Computed properties of K2IrCl2Br4 (C2/m)

The starting structure is a calculated one, made by putting other elements into a structure from the Materials Project or the Crystallography Open Database and relaxing it with the learned potential PET-OMat.

How was it computed?
The geometry is from r2SCAN (our DFT code, 500 eV cutoff) under symmetry constraints. Values from PBEsol (our DFT code) and the machine-learned potential SevenNet-0 follow a separate relaxation.

Computing times, on virtual CPUs of a shared AMD EPYC server
Method | k-points | One run
r2SCAN (our DFT code) | 6×6×5 | 1.8 min on 2 CPUs
r2SCAN (VASP) | 6×6×5 | not given
PBEsol (our DFT code) | 6×6×5 | 86 s on 1 CPU
r2SCAN (our DFT code, second run) | 6×6×5 | 2.5 min on 1 CPU
MGGAC (VASP) | 6×6×5 | not given
HSE06 (our DFT code) | 6×6×5 | 86 s on 12 CPUs
SevenNet-0 | n/a | under 1 s on 1 CPU
One run is the wall time to compute the 9-atom cell from scratch, at fixed geometry with those k-points, plus any analysis of its bands, orbitals and charges, which differs between methods.

r2SCAN tends to overstate a metal's moments. r2SCAN often misses the gap of magnetic compounds like this one. The formation energy's elemental references include the Br2 molecule. The density of states is a broadened average over interpolated bands, and can be 20% or more from the value at the Fermi level itself. Bulk K2IrCl2Br4 was computed with parallel spins. At its relaxed geometry under PBEsol, the lower of two antiparallel starts ends within 15 meV per magnetic atom, so the true order is left open.

Where are the atoms?
data_K2IrCl2Br4
_symmetry_space_group_name_H-M 'C2/m'
_symmetry_Int_Tables_number 12
_cell_length_a 12.025
_cell_length_b 7.327
_cell_length_c 7.481
_cell_angle_alpha 90
_cell_angle_beta 127.69
_cell_angle_gamma 90
loop_
_atom_site_label
_atom_site_fract_x
_atom_site_fract_y
_atom_site_fract_z
Cl1 0.2412 0 0.283
K1 0.2482 0 0.7227
Br1 0.4732 0.2606 0.2069
Ir1 0 0 0

What does the calculation predict?
Method | Formation energy (eV/atom) | Spin moment per atom (μB) | Volume per atom (Å³) | Density of states at E_F (states/eV per atom)
r2SCAN | −1.284 | 0.11 | 28.98 | 0.47
PBEsol | −1.134 | 0.10 | 27.81 | 0.74
SevenNet-0 | −1.166 | n/a | 31.73 | n/a

It has no band gap in r2SCAN, and the states at the Fermi level are mainly Ir d and Br p.

What is known of its stability?
At 0 K, PBEsol finds a vibration that is very soft or unstable.